Crystal record: FeNiAs4 (R-3m)

The starting structure is that of NiSi2 (Fm-3m), with half of the Ni replaced by Fe and Si replaced by As in one ordered arrangement.

PBEsol: plane-wave DFT (GPAW), gave the structure
PET-OMat-S: machine-learned potential, relaxed for itself

Computing times, on virtual CPUs of a shared server
Method | k-points | One run
PBEsol (GPAW) | 10×10×10 | 6.8 min on 4 CPUs
rSCAN (GPAW) | 10×10×10 | 19 min on 6 CPUs
PET-OMat-S | n/a | under 1 s on 1 CPU
One run is the wall time to compute the 6-atom cell from scratch, at fixed geometry with those k-points, plus any analysis of its bands, orbitals and charges, which differs between methods.

The density of states is a broadened average over interpolated bands, and can be 20% or more from the value at the Fermi level itself. The properties listed below are for a state with no moment on Fe or Ni.

The crystal is trigonal (R-3m). Its primitive cell in extended XYZ format, in Å:
6
Lattice="-2.041 3.5352 0 2.041 3.5352 0 -2.041 -1.1784 -6.5108" pbc="T T T"
Fe -2.041 1.178 -3.255
Ni 0 0 0
As -2.041 1.178 -5.679
As 0 2.357 -4.019
As -2.041 3.535 -2.492
As 0 4.714 -0.832

Method | Formation energy (eV/atom) | Volume per atom (Å³) | Bulk modulus (GPa) | Density of states at E_F (states/eV per atom)
PBEsol | −0.120 | 15.66 | n/a | 0.58
PET-OMat-S | −0.083 | 16.16 | 127 | n/a

It has no band gap in PBEsol.

A sample of this composition has been made, with a cell that fits Pnnm (Kjekshus et al., 1979).

At 0 K, PET-OMat-S finds no imaginary vibration in a supercell of 24 atoms.